Relaxed structures: Sr5Si3

One point defect at a time was put into Sr5Si3: Si vacancy (9-fold site); Si vacancy (8-fold site). The perfect cell has 32 atoms. Its lattice was held, and the atoms relaxed.

A neutral Si vacancy (9-fold site) in Sr5Si3 (I4/mcm), 32-atom cell, relaxed in PBEsol (VASP):
{"group": "Cmm2", "cell": {"a": 11.271, "b": 15.647, "c": 11.271}, "sites": [["Si", "2a", 0, 0, 0.1425], ["Si", "2a", 0, 0, 0.3605], ["Si", "2b", 0, 0.5, 0.8431], ["Si", "4c", 0.25, 0.25, 0.5039], ["Si", "4c", 0.25, 0.25, 0.9993], ["Si", "4d", 0.1083, 0.5, 0.2536], ["Si", "4d", 0.109, 0, 0.7519], ["Sr", "4d", 0.2446, 0, 0.4991], ["Sr", "4d", 0.2477, 0.5, 0.9994], ["Sr", "4e", 0, 0.1414, 0.9319], ["Sr", "4e", 0, 0.1421, 0.5746], ["Sr", "4e", 0, 0.3503, 0.4155], ["Sr", "4e", 0, 0.3582, 0.0683], ["Sr", "8f", 0.1784, 0.1418, 0.2488], ["Sr", "8f", 0.1832, 0.3556, 0.7554]]}

A neutral Si vacancy (8-fold site) in Sr5Si3 (I4/mcm), 32-atom cell, relaxed in PBEsol (VASP):
{"group": "C222", "cell": {"a": 11.271, "b": 15.647, "c": 11.271}, "sites": [["Si", "2a", 0, 0, 0], ["Si", "2c", 0, 0.5, 0.5], ["Si", "2d", 0, 0, 0.5], ["Si", "4k", 0.25, 0.25, 0.1418], ["Si", "4k", 0.25, 0.25, 0.3593], ["Si", "8l", 0.1413, 0.2504, 0.751], ["Sr", "4g", 0, 0.2424, 0], ["Sr", "4h", 0, 0.2401, 0.5], ["Sr", "8l", 0.0715, 0.3886, 0.2602], ["Sr", "8l", 0.0746, 0.1053, 0.2507], ["Sr", "8l", 0.245, 0.1095, 0.9267], ["Sr", "8l", 0.2472, 0.3927, 0.573]]}
